Relaxed structures: Li2NbO3

In Li2NbO3, one Nb atom in 6 was replaced by V, In or Sb. All runs used one cell of 36 atoms, in which the atoms and the lattice relaxed.

Li2NbO3 (C2/m), relaxed in r2SCAN+D3(BJ):
{"group": "C2/m", "cell": {"a": 5.185, "b": 8.79, "c": 5.174, "beta": 107.72}, "sites": [["Li", "2a", 0, 0, 0], ["Li", "2d", 0, 0.5, 0.5], ["Li", "4g", 0, 0.3434, 0], ["Nb", "4h", 0, 0.1495, 0.5], ["O", "4i", 0.2449, 0.5, 0.2358], ["O", "8j", 0.2382, 0.1729, 0.2711]]}

V substituting for Nb in Li2NbO3 (C2/m), 1 in 6, spin-polarized, relaxed in HSE06:
36
Lattice="0.9564 -4.4102 4.924 0.9564 4.4102 4.924 -6.8029 0 4.9593" pbc="T T T"
Nb -0.788 -1.331 2.493
Nb -0.847 1.301 2.499
O 0.163 -2.866 3.581
O 0.184 2.85 3.593
O 0.079 -0.002 3.789
Li -1.63 -0.064 4.936
Li -4.199 1.378 4.887
Li -4.227 -1.446 4.998
Li 0.939 1.378 4.985
O -3.339 -0.002 6.083
O -3.424 -2.866 6.291
O -6.009 -1.508 6.304
O -0.847 -1.538 6.301
O -0.836 1.511 6.279
O -3.444 2.85 6.279
V -5.032 -2.893 7.415
Nb -2.472 -1.331 7.379
Li -5.032 -0.021 7.415
Nb -2.413 1.301 7.372
Li 0.209 0.032 7.468
O -1.468 -2.899 8.516
O -4.054 -1.508 8.526
O -4.067 1.548 8.49
O -1.457 2.872 8.495
O -1.579 -0.004 8.7
Li 1.84 0.067 9.748
Li -5.836 -1.446 9.833
Li -0.674 -1.362 9.86
Li -0.674 1.388 9.86
Li -3.187 0.067 9.971
O 0.232 -0.004 11.02
O -4.857 -0.03 11.203
O -5.039 -2.862 11.265
Nb -4.075 -1.385 12.339
Li -1.556 0.032 12.252
O -3.293 -0.03 13.476

V substituting for Nb in Li2NbO3 (C2/m), 1 in 6, spin-polarized, relaxed in PBEsol:
36
Lattice="0.9622 -4.3829 4.9157 0.9622 4.3829 4.9157 -6.767 0 4.936" pbc="T T T"
Nb -0.759 -1.35 2.484
Nb -0.821 1.309 2.481
O 0.176 2.86 3.587
O 0.095 -0.002 3.78
Li -1.614 -0.047 4.922
Li -4.21 1.374 4.893
Li -4.224 -1.425 4.98
O -3.323 -0.002 6.065
O -3.398 -2.889 6.282
O -0.831 -1.531 6.272
O -0.814 1.499 6.257
O -3.405 2.86 6.258
Nb -2.47 -1.35 7.361
Li -4.998 -0.004 7.39
Li 0.187 0.019 7.415
Nb -2.408 1.309 7.364
O -1.452 -2.884 8.503
O -4.064 -1.523 8.513
O -4.045 1.543 8.487
O 1.132 1.494 8.479
O -1.435 2.852 8.488
O -1.558 -0.012 8.675
Li 1.863 0.068 9.75
Li -5.771 -1.425 9.801
Li -0.652 -1.369 9.838
Li -0.652 1.366 9.838
Li -3.167 0.068 9.927
Li -5.786 1.374 9.888
O 0.254 -0.012 11.002
O -4.859 0.014 11.116
O -4.988 -2.84 11.21
O -4.97 2.86 11.184
Nb -4.036 -1.312 12.306
Li -1.491 0.019 12.262
V -4.036 1.459 12.306
O -3.212 0.014 13.497

V substituting for Nb in Li2NbO3 (C2/m), 1 in 6, spin-polarized, relaxed in r2SCAN:
36
Lattice="0.968 -4.4158 4.925 0.968 4.4158 4.925 -6.7977 0 4.9433" pbc="T T T"
Nb -0.775 -1.342 2.491
Nb -0.835 1.306 2.494
O 0.169 -2.888 3.58
O 0.184 2.869 3.598
O 0.098 -0.002 3.792
Li -1.621 -0.053 4.931
Li -4.215 1.378 4.888
Li -4.228 -1.44 4.984
Li 0.974 1.378 4.975
O -3.339 -0.002 6.07
O -3.41 -2.888 6.282
O -0.83 -1.539 6.286
O -0.818 1.509 6.267
O -3.425 2.869 6.264
V -5.019 -2.914 7.403
Nb -2.466 -1.342 7.371
Li -5.019 -0.014 7.403
Nb -2.406 1.307 7.369
Li 0.211 0.027 7.455
O -1.455 -2.907 8.52
O -4.059 -1.518 8.524
O -4.061 1.549 8.492
O -1.443 2.877 8.501
O -1.558 -0.006 8.697
Li -5.81 -1.44 9.822
Li 1.863 0.067 9.757
Li -0.653 -1.37 9.856
Li -0.653 1.384 9.856
Li -3.169 0.067 9.955
O 0.253 -0.006 11.015
O -5.01 -2.867 11.238
O -4.856 -0.015 11.166
O -5.012 2.898 11.207
Nb -4.051 -1.359 12.328
Li -1.516 0.027 12.258
O -3.247 -0.015 13.49

V substituting for Nb in Li2NbO3 (C2/m), 1 in 6, spin-polarized, relaxed in r2SCAN+D3(BJ):
36
Lattice="0.9695 -4.3938 4.8839 0.9695 4.3938 4.8839 -6.7514 0 4.8909" pbc="T T T"
Nb -0.766 -1.338 2.468
Nb -0.825 1.302 2.471
O 0.166 -2.88 3.558
O 0.18 2.86 3.577
O 0.108 -0.002 3.765
Li -4.194 1.369 4.843
Li -4.19 -1.431 4.927
Li -1.604 -0.047 4.886
O -3.316 -0.002 6.007
O -3.374 -2.88 6.215
O -0.806 -1.526 6.221
O -0.797 1.498 6.202
O -3.389 2.86 6.196
V -4.98 -2.902 7.332
Nb -2.443 -1.338 7.305
Li -4.98 -0.014 7.332
Nb -2.384 1.302 7.302
Li 0.215 0.025 7.389
O -4.034 1.537 8.425
O -1.433 2.867 8.435
O -1.442 -2.896 8.454
O -4.032 -1.506 8.456
O -1.531 -0.007 8.623
Li -5.77 -1.431 9.737
Li 1.872 0.064 9.682
Li -0.635 -1.366 9.77
Li -5.765 1.369 9.82
Li -0.635 1.375 9.77
Li -3.141 0.064 9.859
O 0.261 -0.007 10.917
O -4.956 -2.857 11.122
O -4.819 -0.01 11.054
O -4.958 2.888 11.091
Nb -4.01 -1.348 12.216
Li -1.485 0.025 12.151
O -3.202 -0.01 13.377

In substituting for Nb in Li2NbO3 (C2/m), 1 in 6, relaxed in HSE06:
36
Lattice="0.9372 -4.4585 4.952 0.9372 4.4585 4.952 -6.9351 0 5.0405" pbc="T T T"
Nb -0.887 1.313 2.541
Nb -0.88 -1.316 2.551
O 0.187 2.845 3.624
O 0.056 -2.86 3.681
O 0.006 0.001 3.846
Li -4.132 -1.454 4.928
Li -4.164 1.439 4.919
Li 0.758 -1.454 5.035
Li -1.687 0.022 4.981
Li 0.79 1.439 5.044
O -3.379 0.001 6.117
O -3.43 -2.86 6.282
O -0.919 1.559 6.325
O -3.561 2.845 6.339
O -0.863 -1.545 6.365
O -6.153 1.517 6.47
Nb -2.494 -1.316 7.412
Nb -2.487 1.313 7.422
In -5.154 -2.893 7.502
Li -5.154 0.003 7.502
Li 0.175 0.029 7.624
O -4.156 1.517 8.534
O -1.518 -2.899 8.59
O -4.033 -1.451 8.626
O -1.574 2.914 8.55
O -4.352 4.321 8.646
O -1.619 0.008 8.737
Li -0.75 -1.354 9.933
Li -0.75 1.379 9.933
Li -3.375 -0.016 9.979
Li -5.997 4.443 9.976
O 0.119 0.008 11.13
O -5.02 -0.137 11.31
O -5.338 3.007 11.329
Li -1.674 0.029 12.243
Nb -4.217 -1.482 12.454

In substituting for Nb in Li2NbO3 (C2/m), 1 in 6, relaxed in PBEsol:
36
Lattice="0.9555 -4.4653 4.9362 0.9555 4.4653 4.9362 -6.8836 0 4.989" pbc="T T T"
Nb -0.855 -1.324 2.526
Nb -0.87 1.328 2.52
O 0.18 2.854 3.614
O 0.057 -2.874 3.676
O 0.038 0.001 3.816
Li -4.151 -1.454 4.917
Li -4.178 1.427 4.904
Li 0.836 -1.454 4.991
Li -1.658 0.011 4.954
Li 0.863 1.427 5.004
O -3.353 0.001 6.091
O -3.372 -2.874 6.232
O -0.823 -1.545 6.33
O -0.869 1.555 6.288
O -3.495 2.854 6.294
O -6.08 1.521 6.387
In -5.099 -2.906 7.448
Nb -2.461 -1.324 7.382
Li -5.099 0.002 7.448
Nb -2.445 1.328 7.387
Li 0.194 0.026 7.56
O -4.118 1.521 8.509
O -1.536 2.921 8.513
O -1.491 -2.91 8.556
O -4.004 -1.451 8.606
O -4.285 4.335 8.608
O -1.579 0.009 8.707
Li 1.885 0.001 9.845
Li -0.702 -1.367 9.89
Li -3.289 0.001 9.935
Li -0.702 1.386 9.89
O 0.175 0.009 11.073
O -4.958 -0.13 11.225
O -5.239 3.015 11.227
Li -1.598 0.026 12.22
Nb -4.144 -1.481 12.384

In substituting for Nb in Li2NbO3 (C2/m), 1 in 6, relaxed in r2SCAN:
36
Lattice="0.9591 -4.4762 4.95 0.9591 4.4762 4.95 -6.9095 0 5.003" pbc="T T T"
Nb -0.86 -1.326 2.537
Nb -0.874 1.322 2.529
O 0.187 2.863 3.627
O 0.064 -2.879 3.684
O 0.041 0.001 3.833
Li -4.15 -1.453 4.922
Li -4.185 1.431 4.913
Li 0.822 -1.453 5.014
Li -1.664 0.013 4.968
Li 0.857 1.431 5.022
O -3.369 0.001 6.103
O -3.391 -2.879 6.252
O -0.829 -1.547 6.345
O -0.879 1.557 6.304
O -3.514 2.863 6.309
O -6.105 1.526 6.412
Nb -2.468 -1.326 7.398
Nb -2.453 1.322 7.406
In -5.119 -2.907 7.469
Li -5.119 0.004 7.469
Li 0.202 0.027 7.596
O -4.132 1.526 8.526
O -1.54 2.929 8.541
O -1.49 -2.92 8.581
O -4.017 -1.456 8.619
O -4.305 4.349 8.622
O -1.582 0.008 8.731
Li -0.705 -1.367 9.918
Li 1.897 -0.007 9.872
Li -0.705 1.387 9.918
Li -3.307 -0.007 9.963
O 0.173 0.007 11.104
O -4.973 -0.127 11.267
O -5.261 3.02 11.269
Li -1.612 0.027 12.239
Nb -4.159 -1.482 12.419

In substituting for Nb in Li2NbO3 (C2/m), 1 in 6, relaxed in r2SCAN+D3(BJ):
36
Lattice="0.9646 -4.4553 4.907 0.9646 4.4553 4.907 -6.8511 0 4.9403" pbc="T T T"
Nb -0.842 -1.323 2.505
Nb -0.862 1.317 2.5
O 0.181 2.857 3.599
O 0.063 -2.873 3.657
O 0.066 0 3.792
Li -4.14 -1.44 4.879
Li -1.641 0.002 4.918
Li -4.175 1.411 4.869
Li 0.859 -1.44 4.957
Li 0.894 1.411 4.967
O -3.347 0 6.044
O -3.344 -2.873 6.179
O -0.846 1.541 6.237
O -3.462 2.857 6.237
O -0.802 -1.533 6.277
O -6.035 1.521 6.319
Nb -2.439 -1.323 7.331
Nb -2.419 1.317 7.337
In -5.066 -2.894 7.388
Li -5.066 0.005 7.388
Li 0.213 0.024 7.511
O -1.471 -2.915 8.506
O -4.098 1.521 8.457
O -1.515 2.923 8.466
O -4.251 4.336 8.542
O -3.987 -1.445 8.552
O -1.551 0.006 8.658
Li -0.676 -1.367 9.825
Li 1.894 0 9.776
Li -0.676 1.384 9.825
Li -3.246 0 9.874
O 0.199 0.006 10.992
O -4.917 -0.119 11.141
O -5.18 3.01 11.132
Li -1.565 0.024 12.14
Nb -4.102 -1.471 12.295

Sb substituting for Nb in Li2NbO3 (C2/m), 1 in 6, relaxed in HSE06:
36
Lattice="0.9098 -4.5451 4.9623 0.9098 4.5451 4.9623 -7.0447 0 5.1111" pbc="T T T"
Nb -0.969 -1.315 2.631
Nb -0.916 1.327 2.563
O 0.176 2.852 3.648
O -0.028 -2.805 3.728
O -0.1 0.014 3.92
Li -4.106 -1.448 4.904
Li -1.742 0.17 5.012
Li -4.094 1.511 4.956
Li 0.623 -1.448 5.12
Li 0.611 1.511 5.068
Li -6.94 -0.065 5.173
O -3.384 0.014 6.104
O -3.455 -2.805 6.295
O -0.862 -1.546 6.43
O -0.967 1.624 6.369
O -3.66 2.852 6.376
O -6.386 -1.448 6.546
O -6.309 1.435 6.588
Nb -2.515 -1.315 7.393
Nb -2.568 1.327 7.461
Sb -5.264 -2.865 7.567
Li -5.264 0.042 7.567
Nb -5.264 2.982 7.567
Li 0.128 -0.006 7.694
O -4.219 1.435 8.547
O -1.606 -2.921 8.617
O -4.142 -1.448 8.589
O -1.712 2.999 8.556
O -4.466 4.229 8.737
O -1.675 0.011 8.768
Li -0.832 -1.353 9.974
Li -3.588 -0.065 9.962
Li -0.832 1.377 9.974
O 0.011 0.011 11.18
O -5.153 -0.316 11.36
Li -1.792 -0.006 12.254

Sb substituting for Nb in Li2NbO3 (C2/m), 1 in 6, relaxed in PBEsol:
36
Lattice="0.9259 -4.5175 4.9326 0.9259 4.5175 4.9326 -7.0198 0 5.0533" pbc="T T T"
Nb -0.906 1.335 2.541
Nb -0.936 -1.324 2.583
O 0.179 2.857 3.626
O -0.026 -2.84 3.698
O -0.042 0.004 3.868
Li -4.141 -1.454 4.88
Li -4.152 1.476 4.923
Li -1.723 0.092 4.973
Li 0.706 1.476 5.023
Li 0.93 4.483 4.961
Li 0.696 -1.454 5.066
O -3.403 0.004 6.078
O -3.419 -2.84 6.247
O -0.947 1.599 6.309
O -3.624 2.857 6.32
O -0.833 -1.528 6.372
O -6.38 -1.447 6.42
O -6.26 1.464 6.481
Nb -2.509 -1.324 7.362
Nb -2.539 1.335 7.405
Sb -5.233 -2.913 7.499
Li -5.233 0.022 7.499
Nb -5.233 2.961 7.499
Li 0.12 -0.004 7.6
O -4.205 1.464 8.518
O -1.687 2.99 8.506
O -1.573 -2.919 8.569
O -4.085 -1.447 8.579
O -1.647 0.024 8.719
O -4.437 4.293 8.654
Li -0.797 -1.362 9.905
Li -3.449 -0.034 9.918
Li -0.797 1.394 9.905
O 0.054 0.024 11.092
O -5.103 -0.225 11.277
Li -1.714 -0.004 12.211

Sb substituting for Nb in Li2NbO3 (C2/m), 1 in 6, relaxed in r2SCAN:
36
Lattice="0.931 -4.5486 4.9527 0.931 4.5486 4.9527 -7.0263 0 5.0678" pbc="T T T"
Nb -0.904 1.332 2.547
Nb -0.948 -1.324 2.607
O 0.183 2.869 3.646
O -0.02 -2.833 3.719
O -0.051 0.009 3.895
Li -4.126 -1.452 4.89
Li -4.136 1.487 4.937
Li -1.721 0.136 4.991
Li 0.693 1.487 5.045
Li 0.683 -1.452 5.093
Li -6.976 -0.051 5.106
O -3.392 0.009 6.088
O -3.423 -2.833 6.263
O -0.938 1.613 6.338
O -3.625 2.869 6.336
O -0.83 -1.539 6.396
O -6.355 -1.453 6.471
O -6.267 1.456 6.513
Nb -2.495 -1.324 7.375
Nb -2.539 1.332 7.435
Sb -5.235 -2.888 7.525
Li -5.235 0.037 7.525
Nb -5.235 2.991 7.525
Li 0.149 -0.006 7.646
O -4.202 1.456 8.537
O -1.682 3.009 8.539
O -1.574 -2.936 8.597
O -4.114 -1.453 8.579
O -4.426 4.279 8.688
O -1.643 0.015 8.753
Li -0.79 -1.368 9.944
Li -3.494 -0.051 9.944
Li -0.79 1.384 9.944
O 0.063 0.015 11.134
O -5.112 -0.269 11.314
Li -1.73 -0.006 12.242

Sb substituting for Nb in Li2NbO3 (C2/m), 1 in 6, relaxed in r2SCAN+D3(BJ):
36
Lattice="0.9397 -4.5209 4.9029 0.9397 4.5209 4.9029 -6.9655 0 4.993" pbc="T T T"
Nb -0.889 1.327 2.512
Nb -0.925 -1.32 2.563
O 0.18 2.863 3.613
O -0.018 -2.834 3.68
O -0.012 0.006 3.839
Li -4.118 -1.444 4.84
Li -1.695 0.104 4.933
Li -4.143 1.458 4.885
Li 0.727 -1.444 5.026
Li 0.752 1.458 4.981
O -3.378 0.006 6.027
O -3.373 -2.834 6.186
O -0.799 -1.52 6.314
O -0.905 1.591 6.26
O -3.571 2.863 6.253
O -6.287 -1.443 6.352
O -6.191 1.46 6.395
Nb -2.465 -1.32 7.303
Sb -5.178 -2.889 7.429
Li -5.178 0.031 7.429
Nb -2.502 1.327 7.354
Nb -5.178 2.975 7.429
Li 0.16 -0.002 7.542
O -1.546 -2.93 8.509
O -4.069 -1.443 8.507
O -4.165 1.46 8.464
O -1.651 3.001 8.455
O -4.371 4.284 8.583
O -1.61 0.017 8.67
Li -0.756 -1.37 9.836
Li -3.403 -0.04 9.848
Li -0.756 1.386 9.836
Li -6.014 4.481 9.914
O 0.098 0.017 11.001
O -5.046 -0.237 11.179
Li -1.671 -0.002 12.129
